Monoclinic MoVS3Se from first principles

The starting structure is that of MoS2 (P6_3/mmc), with 1/2 of the Mo replaced by V and 1/4 of the S replaced by Se in one ordered arrangement.

We optimised the atoms and lattice with plane-wave r2SCAN+D3(BJ) in our DFT code, keeping the symmetry. We then ran the hybrid HSE06+D3(BJ) (our DFT code) on the result. For comparison we relaxed it with rVV10 (our DFT code).

Computing times, on virtual CPUs of a shared AMD EPYC server
Method | k-points | One run
r2SCAN+D3(BJ) (our DFT code) | 10×6×10 | 2.2 min on 4 CPUs
r2SCAN+D3(BJ) (VASP) | 10×6×10 | not given
rVV10 (our DFT code) | 10×6×10 | 2.6 min on 2 CPUs
r2SCAN+D3(BJ)+SOC (our DFT code) | 10×6×10 | 3 min on 8 CPUs
HSE06+D3(BJ) (our DFT code) | 10×6×10 | 2.6 min on 16 CPUs
HSEsol (our DFT code) | 10×6×10 | 2.5 min on 16 CPUs
One run is the wall time to compute the 12-atom cell from scratch, at fixed geometry with those k-points, plus any analysis of its bands, orbitals and charges, which differs between methods.

The formation energy's elemental references include the S8 molecule. HSE06+D3(BJ) tends to make a metal's bands too wide and its moments too large, so a GGA is often nearer to measurement. The density of states is a broadened average over interpolated bands, and can be 20% or more from the value at the Fermi level itself.

Method | Formation energy (eV/atom) | Volume per atom (Å³) | Density of states within 0.4 eV of E_F (states/eV per atom)
r2SCAN+D3(BJ) | −0.977 | 18.13 | 0.50
HSE06+D3(BJ) | n/a | n/a | 0.33
rVV10 | −0.869 | 18.86 | 0.58

It has no band gap in r2SCAN+D3(BJ), and the states at the Fermi level are mainly V d and Mo d. It has none in HSE06+D3(BJ) or HSEsol either.

data_MoVS3Se
_symmetry_space_group_name_H-M 'Cm'
_symmetry_Int_Tables_number 8
_cell_length_a 25.012
_cell_length_b 3.202
_cell_length_c 5.56
_cell_angle_alpha 90
_cell_angle_beta 102.34
_cell_angle_gamma 90
loop_
_atom_site_label
_atom_site_fract_x
_atom_site_fract_y
_atom_site_fract_z
S1 0.1883 0 0.5159
S2 0.0645 0 0.3978
S3 0.4365 0 0.1022
S4 0.6848 0 0.0001
S5 0.8155 0 0.5001
S6 0.9371 0 0.6175
V1 0.3765 0 0.7112
V2 0.1265 0 0.7815
Se1 0.3084 0 0.9809
Se2 0.5591 0 0.8802
Mo1 0.8765 0 0.2246
Mo2 0.6264 0 0.2881